Relaxed structures: Si5CGe4

In Si5CGe4, one Si atom in 20 (site 4 of 5) was replaced by Al, Mn or In. All runs used one cell of 40 atoms, in which the atoms and the lattice relaxed.

Si5CGe4 (Cm), relaxed in r2SCAN:
{"group": "Cm", "cell": {"a": 19.675, "b": 3.74, "c": 5.318, "beta": 105.57}, "sites": [["C", "2a", 0.2991, 0, 0.5494], ["Ge", "2a", 0.0022, 0, 0.0173], ["Ge", "2a", 0.2145, 0, 0.2301], ["Ge", "2a", 0.3855, 0, 0.4104], ["Ge", "2a", 0.3909, 0.5, 0.1316], ["Si", "2a", 0.1005, 0.5, 0.6163], ["Si", "2a", 0.107, 0, 0.3661], ["Si", "2a", 0.2067, 0.5, 0.9475], ["Si", "2a", 0.2978, 0.5, 0.7358], ["Si", "2a", 0.4958, 0, 0.7454]]}

Al substituting for Si (site 4 of 5) in Si5CGe4 (Cm), 1 in 20, relaxed in PBEsol:
40
Lattice="-1.4536 -7.3855 5.1494 1.4545 -7.3857 -5.1497 9.8865 1.8459 0.0202" pbc="T T T"
Ge 1.484 -7.405 -5.051
Ge 9.001 -5.529 -4.481
Ge 5.386 -7.403 -3.962
Si 3.084 -7.414 -3.309
Ge 8.459 -7.368 -3.01
Ge 8.434 -3.695 -2.999
C 6.567 -7.374 -2.307
C 6.541 -3.695 -2.318
Si 2.547 -9.227 -1.972
Al 2.515 -5.539 -1.934
Si 6.277 -9.217 -1.364
Si 6.273 -5.537 -1.352
Si 6.268 -1.864 -1.361
Si 10.173 -7.36 -1.323
Si 10.096 -3.697 -1.3
Si 4.175 -12.924 -0.273
Si 4.182 -9.211 -0.288
Si 4.178 -1.868 -0.282
Si 4.206 -5.541 -0.228
Ge 0.017 -11.056 0.094
Ge 0.007 -7.386 0.135
Ge -0.007 -3.696 0.125
Ge 7.537 -9.237 0.672
Ge 7.536 -5.553 0.684
Ge 7.52 -1.839 0.687
Ge 3.912 -11.058 1.181
Ge 3.934 -7.384 1.227
Ge 3.93 -3.699 1.226
Si 1.616 -11.047 1.835
Si 1.613 -7.379 1.889
Si 1.603 -3.7 1.885
Ge 7.003 -7.401 2.149
Ge 7.011 -3.695 2.148
C 5.117 -7.414 2.869
C 5.12 -3.675 2.863
Si 1.093 -9.237 3.181
Si 1.087 -5.54 3.197
Si 8.719 -7.408 3.829
Si 4.819 -5.538 3.792
Si 8.717 -3.693 3.846

Al substituting for Si (site 4 of 5) in Si5CGe4 (Cm), 1 in 20, relaxed in r2SCAN:
40
Lattice="-1.4562 -7.4229 5.1575 1.4571 -7.4229 -5.1574 9.8928 1.8553 0.0171" pbc="T T T"
Ge 1.482 -7.44 -5.069
Ge 9.012 -5.557 -4.477
Ge 5.378 -7.44 -3.972
Si 3.074 -7.455 -3.319
Ge 8.476 -7.408 -3.019
Ge 8.452 -3.713 -3.006
C 6.575 -7.415 -2.318
C 6.55 -3.711 -2.328
Si 2.552 -9.275 -1.983
Al 2.525 -5.567 -1.949
Si 6.281 -9.266 -1.35
Si 10.185 -7.4 -1.321
Si 6.275 -5.566 -1.336
Si 10.113 -3.715 -1.302
Si 6.272 -1.871 -1.347
Si 4.169 -12.989 -0.27
Si 4.176 -9.261 -0.286
Si 4.174 -1.874 -0.28
Si 4.198 -5.569 -0.226
Ge 0.016 -11.115 0.085
Ge 0.006 -7.422 0.121
Ge -0.007 -3.715 0.112
Ge 7.549 -9.284 0.681
Ge 7.549 -5.58 0.693
Ge 7.534 -1.849 0.695
Ge 3.903 -11.115 1.18
Ge 3.926 -7.421 1.22
Ge 3.923 -3.717 1.219
Si 1.605 -11.1 1.835
Si 1.601 -7.417 1.886
Si 1.592 -3.719 1.883
Ge 7.019 -7.437 2.146
Ge 7.027 -3.713 2.146
C 5.123 -7.451 2.863
C 5.125 -3.694 2.858
Si 1.095 -9.282 3.178
Si 1.091 -5.568 3.193
Si 8.728 -7.443 3.839
Si 4.82 -5.566 3.816
Si 8.729 -3.712 3.854

Mn substituting for Si (site 4 of 5) in Si5CGe4 (Cm), 1 in 20, spin-polarized, relaxed in PBEsol:
40
Lattice="-1.3623 -7.3224 5.0636 1.4616 -7.3696 -5.1044 9.8552 1.7706 0.1009" pbc="T T T"
Ge 1.489 -7.308 -4.979
Ge 8.975 -5.579 -4.367
Ge 5.412 -7.387 -3.899
Si 3.114 -7.243 -3.236
Si 2.865 -4.081 -2.966
Ge 8.29 -3.712 -3.023
Ge 8.49 -7.419 -2.905
C 6.459 -3.715 -2.253
C 6.577 -7.401 -2.248
Si 2.602 -9.148 -1.964
Mn 2.351 -5.892 -1.56
Si 10.033 -3.532 -1.451
Si 6.284 -9.24 -1.334
Si 6.335 -5.544 -1.318
Si 6.266 -1.859 -1.322
Si 10.219 -7.427 -1.207
Si 4.256 -12.855 -0.277
Si 4.257 -5.534 -0.292
Si 4.167 -1.859 -0.263
Si 4.173 -9.247 -0.227
Ge 0.248 -7.218 -0.055
Ge 0.051 -3.633 0.104
Ge 0.116 -11.028 0.161
Ge 7.579 -9.196 0.659
Ge 7.692 -5.508 0.652
Ge 7.533 -1.863 0.706
Ge 4.039 -7.352 1.198
Ge 3.982 -3.714 1.199
Ge 3.8 -11.088 1.254
Si 1.717 -7.392 1.824
Si 1.668 -3.671 1.857
Ge 7.13 -7.351 2.133
Ge 7.067 -3.711 2.142
C 5.227 -7.346 2.837
C 5.174 -3.7 2.846
Si 1.181 -9.282 3.105
Si 1.166 -5.543 3.141
Si 4.897 -5.522 3.76
Si 8.763 -3.668 3.846
Si 8.808 -7.337 3.86

Mn substituting for Si (site 4 of 5) in Si5CGe4 (Cm), 1 in 20, spin-polarized, relaxed in r2SCAN:
40
Lattice="-1.4137 -7.4214 5.1075 1.4411 -7.4263 -5.1069 9.904 1.8377 0.0773" pbc="T T T"
Ge 1.459 -7.398 -4.989
Ge 8.992 -5.581 -4.383
Ge 5.365 -7.43 -3.889
Si 3.047 -7.356 -3.208
Ge 8.498 -7.443 -2.951
Ge 8.367 -3.719 -3.002
C 6.585 -7.441 -2.259
C 6.502 -3.726 -2.269
Si 2.559 -9.262 -1.95
Mn 2.466 -5.606 -1.723
Si 10.06 -3.696 -1.37
Si 6.287 -9.293 -1.3
Si 6.337 -5.581 -1.295
Si 6.28 -1.866 -1.294
Si 10.209 -7.441 -1.236
Si 4.195 -13 -0.245
Si 4.167 -9.297 -0.237
Si 4.286 -5.594 -0.212
Si 4.168 -1.867 -0.237
Ge 0.108 -7.381 0.047
Ge 0.018 -11.14 0.096
Ge 0.048 -3.72 0.067
Ge 7.561 -9.281 0.716
Ge 7.632 -5.571 0.711
Ge 7.578 -1.874 0.721
Ge 3.866 -11.16 1.22
Ge 3.983 -7.434 1.231
Ge 3.962 -3.735 1.218
Si 1.551 -11.238 1.909
Si 1.655 -7.434 1.863
Si 1.629 -3.716 1.862
Ge 7.092 -7.425 2.165
Ge 7.072 -3.728 2.154
C 5.184 -7.443 2.87
C 5.168 -3.715 2.864
Si 1.133 -9.308 3.163
Si 1.129 -5.577 3.164
Si 4.869 -5.58 3.807
Si 8.788 -7.416 3.89
Si 8.772 -3.724 3.868

In substituting for Si (site 4 of 5) in Si5CGe4 (Cm), 1 in 20, relaxed in PBEsol:
40
Lattice="-1.4579 -7.4107 5.1565 1.4598 -7.4113 -5.1569 9.9165 1.8515 0.0196" pbc="T T T"
Ge 1.484 -7.442 -5.088
Ge 9.032 -5.546 -4.485
Ge 5.422 -7.435 -3.98
Si 3.112 -7.517 -3.379
Ge 8.479 -7.386 -3.025
Ge 8.45 -3.71 -3.012
C 6.589 -7.391 -2.312
C 6.554 -3.712 -2.33
Si 2.556 -9.267 -1.972
In 2.509 -5.558 -1.926
Si 6.305 -9.241 -1.364
Si 6.316 -5.554 -1.352
Si 6.291 -1.883 -1.359
Si 10.199 -7.371 -1.34
Si 10.036 -3.714 -1.248
Si 4.188 -12.969 -0.278
Si 4.205 -9.233 -0.296
Si 4.2 -1.886 -0.285
Si 4.29 -5.56 -0.165
Ge 0.007 -11.082 0.063
Ge -0.026 -3.689 0.141
Ge -0.002 -7.433 0.158
Ge 7.558 -9.267 0.678
Ge 7.555 -5.58 0.702
Ge 7.529 -1.844 0.702
Ge 3.935 -11.09 1.167
Ge 3.953 -7.42 1.246
Ge 3.945 -3.704 1.244
Si 1.633 -11.007 1.769
Si 1.624 -7.399 1.895
Si 1.606 -3.719 1.888
Ge 7.014 -7.435 2.15
Ge 7.031 -3.708 2.152
C 5.135 -7.458 2.886
C 5.14 -3.675 2.877
Si 1.098 -9.259 3.19
Si 1.09 -5.559 3.201
Si 8.742 -7.448 3.819
Si 4.837 -5.554 3.803
Si 8.746 -3.707 3.849

In substituting for Si (site 4 of 5) in Si5CGe4 (Cm), 1 in 20, relaxed in r2SCAN:
40
Lattice="-1.4606 -7.4495 5.1654 1.4625 -7.4499 -5.1655 9.9252 1.8612 0.0169" pbc="T T T"
Ge 1.483 -7.477 -5.106
Ge 9.046 -5.576 -4.48
Ge 5.415 -7.473 -3.992
Si 3.103 -7.559 -3.391
Ge 8.499 -7.428 -3.033
Ge 8.466 -3.727 -3.02
C 6.599 -7.434 -2.322
C 6.564 -3.727 -2.34
Si 2.562 -9.317 -1.985
In 2.516 -5.587 -1.941
Si 6.311 -9.293 -1.349
Si 10.214 -7.414 -1.337
Si 6.317 -5.586 -1.334
Si 10.051 -3.73 -1.253
Si 6.297 -1.888 -1.347
Si 4.184 -13.036 -0.273
Si 4.201 -9.284 -0.293
Si 4.197 -1.892 -0.284
Si 4.282 -5.59 -0.161
Ge 0.007 -11.144 0.056
Ge -0.003 -7.468 0.14
Ge -0.026 -3.711 0.128
Ge 7.572 -9.316 0.687
Ge 7.571 -5.608 0.712
Ge 7.544 -1.853 0.71
Ge 3.927 -11.148 1.165
Ge 3.946 -7.459 1.24
Ge 3.942 -3.722 1.238
Si 1.623 -11.061 1.769
Si 1.611 -7.438 1.892
Si 1.598 -3.739 1.887
Ge 7.034 -7.473 2.148
Ge 7.05 -3.726 2.15
C 5.143 -7.497 2.88
C 5.148 -3.695 2.873
Si 1.1 -9.307 3.186
Si 1.096 -5.588 3.197
Si 8.752 -7.484 3.832
Si 4.839 -5.583 3.83
Si 8.761 -3.726 3.858
